Magnetic moments of Co4Al13Si4 (F-43m)

The starting structure is that of Cr4Al13Si4 (F-43m), with Cr replaced by Co.

VASP relaxed the atoms and the lattice in PBE, with PBE PAW potentials (Al, Si, Co), a 520 eV cutoff, Gaussian smearing of 0.1 eV and 4×4×4 k-points along the computed cell's own vectors. The spins are collinear and spin–orbit coupling is left out, so no moment has an orbital part. An atom's moment is the part within a sphere round it, so the atoms' moments needn't add up to the cell's.

Computing times, on virtual CPUs of a shared server
Method | k-points | Work | Runs | Total CPU time
PBE (VASP) | 4×4×4 | 1 cell of 21 atoms, relaxed | 5 | 30 min
A total includes any relaxation, mostly from another method's geometry, and further runs for band edges, spin states, other properties or references, whose cells and meshes can differ.

The PBE formation energy is against the pure elements, each relaxed by the same method, and has no fitted corrections. In a test on known compounds, such values lay typically 0.05 eV per atom from measured enthalpies, and over 0.18 in one case of ten. It doesn't show whether the crystal is stable against other compounds.

The crystal is cubic, F-43m (No. 216), with a = 10.765 Å. These and the sites are of the conventional cell, and the computed one has 21 atoms.

Element | Site | Position | Spin moment in PBE (μB)
Al | 4c | 1/4, 1/4, 1/4 | 0.00
Al | 24g | 0.0503, 1/4, 3/4 | 0.00
Al | 24f | 0, 0, 0.3100 | 0.00
Si | 16e | 0.1195, 0.1195, 0.1195 | 0.00
Co | 16e | 0.0960, 0.0960, 0.9040 | 0.00

Property | Method and value
Net spin moment of the 21-atom cell | PBE gives 0.00 μB
Formation energy | PBE gives −0.223 eV/atom
Volume | PBE gives 14.85 Å³ per atom

In PBE the state given has no atom with a moment of 0.1 μB or more, and no gap or one of under 0.1 eV. Its spins started with sizes of 2.5 μB on Co. The crystal was first relaxed from a start with parallel spins, and two other patterns of signs were then tried at that geometry. Both ended with much the same moments as the first. An order that wasn't tried may lie lower. The relaxation kept the symmetry of the atoms and their starting spins. Any distortions of under 0.02 Å were then averaged out.